Relaxed structures: Y2FeZnC

In Y2FeZnC, a fraction x of the Fe atoms was replaced by Mn. Every composition used one cell of 10 atoms with 2 of these sites, and the atoms and the lattice relaxed.

Y2FeZnC (P4/mmm), relaxed in PBEsol (our DFT code):
{"group": "P4/mmm", "cell": {"a": 4.898, "c": 3.622}, "sites": [["C", "1b", 0, 0, 0.5], ["Fe", "1a", 0, 0, 0], ["Y", "2e", 0, 0.5, 0.5], ["Zn", "1c", 0.5, 0.5, 0]]}

Y2FeZnC (P4/mmm), relaxed in GAM (VASP):
{"group": "P4/mmm", "cell": {"a": 5.005, "c": 3.657}, "sites": [["C", "1b", 0, 0, 0.5], ["Fe", "1a", 0, 0, 0], ["Y", "2e", 0, 0.5, 0.5], ["Zn", "1c", 0.5, 0.5, 0]]}

Y2FeZnC (P4/mmm), relaxed in HSEsol (our DFT code):
{"group": "P4/mmm", "cell": {"a": 4.901, "c": 3.596}, "sites": [["C", "1b", 0, 0, 0.5], ["Fe", "1a", 0, 0, 0], ["Y", "2e", 0, 0.5, 0.5], ["Zn", "1c", 0.5, 0.5, 0]]}

Y4MnFeZn2C2 (I4/mmm), spin-polarized, relaxed in r2SCAN (our DFT code) (doubtful):
{"group": "I4/mmm", "cell": {"a": 7.031, "c": 7.48}, "sites": [["C", "4e", 0, 0, 0.2547], ["Fe", "2b", 0, 0, 0.5], ["Mn", "2a", 0, 0, 0], ["Y", "8f", 0.25, 0.25, 0.25], ["Zn", "4c", 0, 0.5, 0]]}

Y4MnFeZn2C2 (I4/mmm), spin-polarized, relaxed in HSE06 (our DFT code) (doubtful):
{"group": "I4/mmm", "cell": {"a": 7.024, "c": 7.917}, "sites": [["C", "4e", 0, 0, 0.2543], ["Fe", "2b", 0, 0, 0.5], ["Mn", "2a", 0, 0, 0], ["Y", "8f", 0.25, 0.25, 0.25], ["Zn", "4c", 0, 0.5, 0]]}

Y4MnFeZn2C2 (I4/mmm), spin-polarized, relaxed in HSEsol (our DFT code) (doubtful):
{"group": "I4/mmm", "cell": {"a": 6.965, "c": 7.813}, "sites": [["C", "4e", 0, 0, 0.2542], ["Fe", "2b", 0, 0, 0.5], ["Mn", "2a", 0, 0, 0], ["Y", "8f", 0.25, 0.25, 0.25], ["Zn", "4c", 0, 0.5, 0]]}

Y2MnZnC (P4/mmm), spin-polarized, relaxed in PBEsol (our DFT code):
{"group": "P4/mmm", "cell": {"a": 4.899, "c": 3.698}, "sites": [["C", "1b", 0, 0, 0.5], ["Mn", "1a", 0, 0, 0], ["Y", "2e", 0, 0.5, 0.5], ["Zn", "1c", 0.5, 0.5, 0]]}

Y2MnZnC (P4/mmm), spin-polarized, relaxed in GAM (VASP) (doubtful):
{"group": "P4/mmm", "cell": {"a": 5.009, "c": 3.95}, "sites": [["C", "1b", 0, 0, 0.5], ["Mn", "1a", 0, 0, 0], ["Y", "2e", 0, 0.5, 0.5], ["Zn", "1c", 0.5, 0.5, 0]]}

Y2MnZnC (P4/mmm), spin-polarized, relaxed in r2SCAN (our DFT code) (doubtful):
{"group": "P4/mmm", "cell": {"a": 4.964, "c": 3.924}, "sites": [["C", "1b", 0, 0, 0.5], ["Mn", "1a", 0, 0, 0], ["Y", "2e", 0, 0.5, 0.5], ["Zn", "1c", 0.5, 0.5, 0]]}

Y2MnZnC (P4/mmm), spin-polarized, relaxed in HSE06 (our DFT code) (doubtful):
{"group": "P4/mmm", "cell": {"a": 4.952, "c": 4.047}, "sites": [["C", "1b", 0, 0, 0.5], ["Mn", "1a", 0, 0, 0], ["Y", "2e", 0, 0.5, 0.5], ["Zn", "1c", 0.5, 0.5, 0]]}

Y2MnZnC (P4/mmm), spin-polarized, relaxed in HSEsol (our DFT code) (doubtful):
{"group": "P4/mmm", "cell": {"a": 4.913, "c": 3.99}, "sites": [["C", "1b", 0, 0, 0.5], ["Mn", "1a", 0, 0, 0], ["Y", "2e", 0, 0.5, 0.5], ["Zn", "1c", 0.5, 0.5, 0]]}
